Trigonal InAl3SbAs3 from first principles

InAl3SbAs3 was modelled from InAl3PAs3 (P3m1; itself made from AlAs by substitution) by replacing P by Sb.

How was it computed?
The geometry is from r2SCAN (VASP, 520 eV cutoff) under symmetry constraints. Single-point runs followed with the hybrid HSE06 (VASP). Values from PBEsol (VASP) follow a separate relaxation.

Computing times, on virtual CPUs of a shared Intel Xeon server
Method | k-points | One run
r2SCAN (VASP) | 8×8×2 | not given
PBEsol (VASP) | 8×8×2 | not given
MS-B86bl (VASP) | 8×8×2 | not given
rSCAN (GPAW) | 8×8×2 | 7.7 min on 8 CPUs
HSE06 (VASP) | 6×6×2 | not given
One run is the wall time to compute the 8-atom cell from scratch, at fixed geometry with those k-points, plus any analysis of its bands, orbitals and charges, which differs between methods. Semilocal runs correct the energies, forces and stresses of HSE06 (VASP) for a coarse k-mesh, and a single run's time leaves them out.

Spin-orbit coupling is left out of the properties listed below, though the crystal holds Sb. The HSE06 k-mesh is coarse, which can put its gap about 0.1 eV off.

Where are the atoms?
The crystal is trigonal (P3m1). Its primitive cell in JSON:
{"lattice_angstrom": [[4.1661, 0.0, 0.0], [-2.083, 3.6079, 0.0], [0.0, 0.0, 13.7314]], "species": ["Al", "Al", "Al", "Sb", "As", "As", "As", "In"], "fractional": [[0.6667, 0.3333, 0.2688], [0.3333, 0.6667, 0.5046], [0.6667, 0.3333, 0.7401], [0.3333, 0.6667, 0.1956], [0.6667, 0.3333, 0.4487], [0.3333, 0.6667, 0.6846], [0.6667, 0.3333, 0.9189], [0.3333, 0.6667, 0.9906]]}

What does the calculation predict?
Method | Band gap (eV) | Formation energy (eV/atom) | Volume per atom (Å³) | Bulk modulus (GPa)
r2SCAN | 0.91 | −0.447 | 25.80 | 65
HSE06 | 1.17 | n/a | n/a | n/a
PBEsol | 0.41 | −0.268 | 25.70 | 62

In r2SCAN the gap is direct; the valence edge is mainly Sb p and As p; the conduction edge is mainly As s and Al s. mBJ in the program VASP has no result, as it failed a test of convergence. The hybrid ωB97X in the program VASP has no result, as it failed a test of convergence.

What is known of its stability?
At 0 K, PBEsol finds no imaginary vibration at the zone centre.